Crystal record: Ga3Al4P6Bi (R3m)

This crystal was derived from Ga3Al4P6Sb (R3m; itself made from AlP by substitution) by replacing Sb by Bi.

Method
The geometry is from r2SCAN (500 eV cutoff) under symmetry constraints. Values from PBEsol and the machine-learned potential PET-MAD-S 1.6 follow a separate relaxation.

Computing times, on virtual CPUs of a shared Intel Xeon server
Method | k-points | One run
r2SCAN | 9×9×9 | 3.7 min on 2 CPUs
PBEsol | 9×9×9 | 2.6 min on 2 CPUs
HSEsol+SOC | 5×5×5 | 6.8 min on 16 CPUs
HSE06 | 9×9×9 | 4 min on 16 CPUs
PET-MAD-S 1.6 | n/a | under 1 s on 1 CPU
One run is the wall time to compute the 14-atom cell from scratch, at fixed geometry with those k-points, plus any analysis of its bands, orbitals and charges, which differs between methods.

The formation energy's elemental references include orthorhombic P. The density of states is a broadened average over interpolated bands, and can be 20% or more from the value at the Fermi level itself.

Structure
Trigonal, R3m (No. 160, hexagonal axes), with a = 3.938 Å, c = 68.107 Å
Al 3a (0, 0, 0.0035), 3a (0, 0, 0.5660), 3a (0, 0, 0.8535), 3a (0, 0, 0.7162)
P 3a (0, 0, 0.3258), 3a (0, 0, 0.8886), 3a (0, 0, 0.1760), 3a (0, 0, 0.4635), 3a (0, 0, 0.7509), 3a (0, 0, 0.0384)
Ga 3a (0, 0, 0.2915), 3a (0, 0, 0.1411), 3a (0, 0, 0.4288)
Bi 3a (0, 0, 0.6063)

Properties
Property | r2SCAN | PBEsol | PET-MAD-S 1.6
Formation energy (eV/atom) | −0.507 | −0.377 | −0.513
Volume per atom (Å³) | 21.78 | 21.60 | 21.78
Bulk modulus (GPa) | n/a | 76 | 73
Density of states within 0.4 eV of E_F (states/eV per atom) | 0.09 | 0.11 | n/a
Shear modulus (GPa) | n/a | 31 | 40
Debye temperature from elasticity (K) | n/a | 338 | 382
Highest phonon at Γ (cm⁻¹) | n/a | 446 | 464

It has no band gap in r2SCAN. It has none in HSE06 either.

Stability
At 0 K, PBEsol finds no imaginary vibration at the zone centre.